Computed properties of MgHfO3 (C2/m)

This crystal was built from MgGeO3 (C2/m; itself made from Ga2O3 by substitution) by replacing Ge by Hf.

VASP relaxed the cell in PBEsol, with PBE PAW potentials (O, Mg, Hf_pv), a 520 eV cutoff, Gaussian smearing of 0.02 eV. That geometry also served for r2SCAN+rVV10 (VASP). A copy was also relaxed with the machine-learned potential MACE-MPA-0.

Computing times, on virtual CPUs of a shared server
Method | k-points | One run
PBEsol (VASP) | 8×8×4 | 4.4 min on 1 CPU
r2SCAN+rVV10 (VASP) | 8×8×4 | 6.9 min on 2 CPUs
MACE-MPA-0 | n/a | under 1 s on 1 CPU
One run is the wall time to compute the 10-atom cell from scratch, at fixed geometry with those k-points, plus any analysis of its bands, orbitals and charges, which differs between methods.

The cell's proportions changed by 23% as it relaxed.

Property | Method and value
Band gap (eV) | PBEsol gives 4.28, r2SCAN+rVV10 gives 4.89
Formation energy (eV/atom) | PBEsol gives −3.241, MACE-MPA-0 gives −3.306
Volume per atom (Å³) | PBEsol gives 12.35, MACE-MPA-0 gives 12.83
Bulk modulus (GPa) | MACE-MPA-0 gives 127
Harmonic-mean electron mass (m_e) | PBEsol gives 1.561
Harmonic-mean hole mass (m_e) | PBEsol gives 2.01

In PBEsol the gap is indirect; the valence edge is mainly O p.

At 0 K, MACE-MPA-0 finds no imaginary vibration in a supercell of 20 atoms.

data_MgHfO3
_symmetry_space_group_name_H-M 'C2/m'
_symmetry_Int_Tables_number 12
_cell_length_a 12.915
_cell_length_b 3.214
_cell_length_c 6.167
_cell_angle_alpha 90
_cell_angle_beta 105.28
_cell_angle_gamma 90
loop_
_atom_site_label
_atom_site_fract_x
_atom_site_fract_y
_atom_site_fract_z
O1 0.4946 0 0.2555
O2 0.1741 0 0.5511
O3 0.1638 0 0.1104
Mg1 0.0921 0 0.784
Hf1 0.6504 0 0.3059

Hf has 6 O at 1.95 to 2.21 Å; Mg has 4 O at 1.94 to 2.00 Å.